Relaxed structures: PbCdS2

The amount of Bi in PbCdS2 was varied, by putting it in place of one Pb atom in cells of 32 and 16 atoms. In each cell the atoms and the lattice relaxed.

Bi substituting for Pb in PbCdS2 (Pmn21), 12.5% Bi, relaxed in PBEsol (VASP):
32
Lattice="0 7.1334 6.8185 0 -7.1037 6.7878 7.7557 -0.0149 -6.8031" pbc="T T T"
Pb 7.733 -1.544 -5.045
S 5.837 0.464 -4.291
Cd 5.828 -2.133 -1.603
Pb 5.803 1.542 -1.627
S 3.889 -0.483 -0.885
S 5.816 -3.541 0.651
S 5.817 3.578 0.667
Cd 3.877 -4.974 1.838
Cd 7.751 -4.942 1.831
Pb 3.901 -1.529 1.758
Cd 3.883 2.177 1.847
S 5.797 0.479 2.512
S 1.939 0.482 2.589
S 0.008 -3.555 4.071
S 3.869 -3.555 4.071
S 0.051 3.5 4.122
S 3.827 3.5 4.122
Bi 1.939 1.557 5.131
Pb 1.939 -5.579 5.167
Cd 1.939 -2.156 5.249
Cd 5.806 -2.118 5.201
Pb 5.831 1.557 5.177
Cd 1.939 5.024 5.27
S 7.745 -0.468 5.918
S 0.055 -0.395 5.918
S 3.823 -0.395 5.918
S 1.939 3.439 7.401
S 1.939 -3.537 7.484
Pb 0 -1.495 8.566
Pb 3.877 -1.495 8.566
Cd 0 2.16 8.656
S 1.939 0.45 9.375

Bi substituting for Pb in PbCdS2 (Pmn21), 25% Bi, relaxed in PBEsol (VASP):
16
Lattice="-7.7285 0 0 3.8643 -0.0364 6.8014 -3.8643 7.1181 -0.0376" pbc="T T T"
S -1.932 3.364 0.537
S -5.796 3.614 0.677
Pb -7.733 5.545 1.749
Pb -3.86 5.545 1.749
Cd -7.751 2.097 1.798
Cd -3.842 2.097 1.798
S -5.796 0.503 2.525
S -1.932 0.329 2.597
S -3.897 3.519 4.063
S 0.033 3.519 4.063
Bi 1.932 1.57 5.068
Pb -1.932 1.521 5.178
Cd -1.932 4.948 5.216
Cd -5.796 5.057 5.229
S -7.785 6.713 5.932
S -3.808 6.713 5.932
